Relaxed structures: Si2CGe

Biaxial strain was applied to Si2CGe in the (001) plane. Positive strain is tensile. Indices refer to the conventional cell of the ordered crystal (I-42d). The atoms and the rest of the lattice relaxed, so that the only stress is the imposed one.

Si2CGe (I-42d), relaxed in LDA (VASP):
{"group": "I-42d", "cell": {"a": 4.943, "c": 9.557}, "sites": [["C", "4a", 0, 0, 0], ["Ge", "4b", 0, 0, 0.5], ["Si", "8d", 0.178, 0.25, 0.125]]}

Si2CGe (I-42d), -0.75% biaxial strain in the (001) plane, relaxed in r2SCAN (VASP):
{"group": "I-42d", "cell": {"a": 4.934, "c": 9.697}, "sites": [["C", "4a", 0, 0, 0], ["Ge", "4b", 0, 0, 0.5], ["Si", "8d", 0.1796, 0.25, 0.125]]}

Si2CGe (I-42d), -0.75% biaxial strain in the (001) plane, relaxed in PBEsol (Quantum ESPRESSO):
{"group": "I-42d", "cell": {"a": 4.929, "c": 9.659}, "sites": [["C", "4a", 0, 0, 0], ["Ge", "4b", 0, 0, 0.5], ["Si", "8d", 0.1769, 0.25, 0.125]]}

Si2CGe (I-42d), -0.75% biaxial strain in the (001) plane, relaxed in LDA (VASP):
{"group": "I-42d", "cell": {"a": 4.906, "c": 9.617}, "sites": [["C", "4a", 0, 0, 0], ["Ge", "4b", 0, 0, 0.5], ["Si", "8d", 0.1777, 0.25, 0.125]]}

Si2CGe (I-42d), -1.5% biaxial strain in the (001) plane, relaxed in r2SCAN (VASP):
{"group": "I-42d", "cell": {"a": 4.896, "c": 9.75}, "sites": [["C", "4a", 0, 0, 0], ["Ge", "4b", 0, 0, 0.5], ["Si", "8d", 0.1792, 0.25, 0.125]]}

Si2CGe (I-42d), -1.5% biaxial strain in the (001) plane, relaxed in PBEsol (Quantum ESPRESSO):
{"group": "I-42d", "cell": {"a": 4.892, "c": 9.719}, "sites": [["C", "4a", 0, 0, 0], ["Ge", "4b", 0, 0, 0.5], ["Si", "8d", 0.1765, 0.25, 0.125]]}

Si2CGe (I-42d), -1.5% biaxial strain in the (001) plane, relaxed in LDA (VASP):
{"group": "I-42d", "cell": {"a": 4.869, "c": 9.677}, "sites": [["C", "4a", 0, 0, 0], ["Ge", "4b", 0, 0, 0.5], ["Si", "8d", 0.1773, 0.25, 0.125]]}

Si2CGe (I-42d), -2.25% biaxial strain in the (001) plane, relaxed in r2SCAN (VASP):
{"group": "I-42d", "cell": {"a": 4.859, "c": 9.803}, "sites": [["C", "4a", 0, 0, 0], ["Ge", "4b", 0, 0, 0.5], ["Si", "8d", 0.1788, 0.25, 0.125]]}

Si2CGe (I-42d), -2.25% biaxial strain in the (001) plane, relaxed in PBEsol (Quantum ESPRESSO):
{"group": "I-42d", "cell": {"a": 4.855, "c": 9.778}, "sites": [["C", "4a", 0, 0, 0], ["Ge", "4b", 0, 0, 0.5], ["Si", "8d", 0.1761, 0.25, 0.125]]}

Si2CGe (I-42d), -2.25% biaxial strain in the (001) plane, relaxed in LDA (VASP):
{"group": "I-42d", "cell": {"a": 4.832, "c": 9.736}, "sites": [["C", "4a", 0, 0, 0], ["Ge", "4b", 0, 0, 0.5], ["Si", "8d", 0.1769, 0.25, 0.125]]}

Si2CGe (I-42d), -2.25% biaxial strain in the (001) plane, other dimensions held, relaxed in r2SCAN (VASP):
{"group": "I-42d", "cell": {"a": 4.859, "c": 9.643}, "sites": [["C", "4a", 0, 0, 0], ["Ge", "4b", 0, 0, 0.5], ["Si", "8d", 0.1787, 0.25, 0.125]]}

Si2CGe (I-42d), -2.25% biaxial strain in the (001) plane, other dimensions held, relaxed in PBEsol (Quantum ESPRESSO):
{"group": "I-42d", "cell": {"a": 4.855, "c": 9.598}, "sites": [["C", "4a", 0, 0, 0], ["Ge", "4b", 0, 0, 0.5], ["Si", "8d", 0.1761, 0.25, 0.125]]}

Si2CGe (I-42d), -2.25% biaxial strain in the (001) plane, other dimensions held, relaxed in LDA (VASP):
{"group": "I-42d", "cell": {"a": 4.832, "c": 9.557}, "sites": [["C", "4a", 0, 0, 0], ["Ge", "4b", 0, 0, 0.5], ["Si", "8d", 0.1769, 0.25, 0.125]]}
